CaCdOSe (P63mc)

CaCdOSe was modelled from BaCdOSe (P63mc) by replacing Ba by Ca.

How was it computed?
Structure relaxed by r2SCAN in our DFT code. Also run on that structure: the hybrid HSE06 (VASP). Relaxed separately: PBEsol (our DFT code).

Computing times, on virtual CPUs of a shared Intel Xeon server
Method | k-points | One run
r2SCAN (our DFT code) | 7×7×2 | 45 s on 1 CPU
PBEsol (our DFT code) | 7×7×2 | 37 s on 1 CPU
r2SCAN+rVV10 (our DFT code) | 7×7×2 | 35 s on 1 CPU
MS1 (VASP) | 7×7×2 | not given
DD-RSH-CAM (VASP) | 4×4×1 | not given
HSE06 (VASP) | 5×5×2 | not given
One run is the wall time to compute the 8-atom cell from scratch, at fixed geometry with those k-points, plus any analysis of its bands, orbitals and charges, which differs between methods. One run of DD-RSH-CAM (VASP) leaves out the run for its permittivity. Semilocal runs correct the energies, forces and stresses of HSE06 (VASP) for a coarse k-mesh, and a single run's time leaves them out.

The HSE06 k-mesh is coarse, which can put its gap about 0.05 eV off.

Where are the atoms?
The crystal is hexagonal (P63mc). Its primitive cell in JSON:
{"lattice_angstrom": [[-1.9675, 3.4077, 0.0], [-1.9675, -3.4077, 0.0], [0.0, 0.0, 12.5269]], "species": ["O", "O", "Se", "Se", "Cd", "Cd", "Ca", "Ca"], "fractional": [[0.0, 0.0, 0.0481], [0.0, 0.0, 0.5481], [0.3333, 0.6667, 0.3236], [0.6667, 0.3333, 0.8236], [0.0, 0.0, 0.2177], [0.0, 0.0, 0.7177], [0.3333, 0.6667, 0.9958], [0.6667, 0.3333, 0.4958]]}

Ca has 3 O at 2.36 Å; Cd has 1 O at 2.13 and 3 Se at 2.63 Å.

What is known of its stability?
At 0 K, r2SCAN finds no imaginary vibration at the zone centre.

What does the calculation predict?
Property | r2SCAN | HSE06 | PBEsol
Band gap (eV) | 1.63 | 2.14 | 1.08
Formation energy (eV/atom) | −1.836 | n/a | −1.655
Volume per atom (Å³) | 21.00 | n/a | 20.49
Mean static permittivity | 11.7 | n/a | n/a
Bulk modulus (GPa) | n/a | n/a | 63
Harmonic-mean electron mass (m_e) | 0.231 | 0.231 | 0.180

In r2SCAN the gap is direct; the valence edge is mainly Se p. The hybrid DD-RSH-CAM in the program VASP disagrees on the band gap, giving 2.75 eV.